Relaxed structures: CdZnS2

Biaxial strain was applied to CdZnS2 in the (001) plane. Positive strain is tensile. Indices refer to the conventional cell of the ordered crystal (Pm). The atoms and the rest of the lattice relaxed, so that the only stress is the imposed one.

CdZnS2 (Pm), -0.75% biaxial strain in the (001) plane, relaxed in PBEsol (VASP):
{"group": "Pm", "cell": {"a": 6.808, "b": 3.91, "c": 13.245, "beta": 99.79}, "sites": [["Cd", "1a", 0.0063, 0, 0.0034], ["Cd", "1b", 0.2556, 0.5, 0.2599], ["Cd", "1b", 0.4974, 0.5, 0.0038], ["Cd", "1b", 0.7508, 0.5, 0.7424], ["S", "1a", 0.0458, 0, 0.1941], ["S", "1a", 0.307, 0, 0.9197], ["S", "1a", 0.5424, 0, 0.6762], ["S", "1a", 0.8125, 0, 0.4413], ["S", "1b", 0.0758, 0.5, 0.6788], ["S", "1b", 0.3164, 0.5, 0.4503], ["S", "1b", 0.5825, 0.5, 0.1974], ["S", "1b", 0.8097, 0.5, 0.9321], ["Zn", "1a", 0.2465, 0, 0.7401], ["Zn", "1a", 0.5001, 0, 0.4998], ["Zn", "1a", 0.752, 0, 0.2607], ["Zn", "1b", 0.9992, 0.5, 0.4999]]}

CdZnS2 (Pm), +0.75% biaxial strain in the (001) plane, relaxed in PBEsol (VASP):
{"group": "Pm", "cell": {"a": 6.911, "b": 3.969, "c": 13.1, "beta": 100.03}, "sites": [["Cd", "1a", 0.0039, 0, 0.0014], ["Cd", "1b", 0.2546, 0.5, 0.2572], ["Cd", "1b", 0.4983, 0.5, 0.0024], ["Cd", "1b", 0.7498, 0.5, 0.7399], ["S", "1a", 0.0459, 0, 0.1951], ["S", "1a", 0.3076, 0, 0.9221], ["S", "1a", 0.5422, 0, 0.6777], ["S", "1a", 0.8131, 0, 0.4429], ["S", "1b", 0.0768, 0.5, 0.6806], ["S", "1b", 0.3167, 0.5, 0.4508], ["S", "1b", 0.5833, 0.5, 0.1988], ["S", "1b", 0.81, 0.5, 0.9327], ["Zn", "1a", 0.2467, 0, 0.7402], ["Zn", "1a", 0.4988, 0, 0.4988], ["Zn", "1a", 0.7523, 0, 0.2601], ["Zn", "1b", 0.9999, 0.5, 0.4994]]}

CdZnS2 (Pm), +1.5% biaxial strain in the (001) plane, relaxed in PBEsol (VASP):
{"group": "Pm", "cell": {"a": 6.962, "b": 3.999, "c": 13.029, "beta": 100.15}, "sites": [["Cd", "1a", 0.003, 0, 0.0004], ["Cd", "1b", 0.2545, 0.5, 0.256], ["Cd", "1b", 0.4986, 0.5, 0.0016], ["Cd", "1b", 0.7491, 0.5, 0.7388], ["S", "1a", 0.0465, 0, 0.1956], ["S", "1a", 0.3078, 0, 0.9231], ["S", "1a", 0.5422, 0, 0.6784], ["S", "1a", 0.8132, 0, 0.4436], ["S", "1b", 0.077, 0.5, 0.6814], ["S", "1b", 0.3167, 0.5, 0.451], ["S", "1b", 0.5839, 0.5, 0.1994], ["S", "1b", 0.8103, 0.5, 0.9331], ["Zn", "1a", 0.2466, 0, 0.7402], ["Zn", "1a", 0.4979, 0, 0.4984], ["Zn", "1a", 0.7528, 0, 0.2598], ["Zn", "1b", 0, 0.5, 0.4991]]}

CdZnS2 (Pm), +1.5% biaxial strain in the (001) plane, other dimensions held, relaxed in PBEsol (VASP):
{"group": "Pm", "cell": {"a": 6.962, "b": 3.999, "c": 13.178, "beta": 100.05}, "sites": [["Cd", "1a", 0.0033, 0, 0.0011], ["Cd", "1b", 0.2547, 0.5, 0.2571], ["Cd", "1b", 0.4985, 0.5, 0.0019], ["Cd", "1b", 0.7493, 0.5, 0.7399], ["S", "1a", 0.0466, 0, 0.195], ["S", "1a", 0.3074, 0, 0.9224], ["S", "1a", 0.5423, 0, 0.6779], ["S", "1a", 0.813, 0, 0.4428], ["S", "1b", 0.0764, 0.5, 0.6808], ["S", "1b", 0.3167, 0.5, 0.4506], ["S", "1b", 0.5832, 0.5, 0.1986], ["S", "1b", 0.8102, 0.5, 0.9328], ["Zn", "1a", 0.2468, 0, 0.7404], ["Zn", "1a", 0.4985, 0, 0.4991], ["Zn", "1a", 0.753, 0, 0.2598], ["Zn", "1b", 0.0002, 0.5, 0.4996]]}
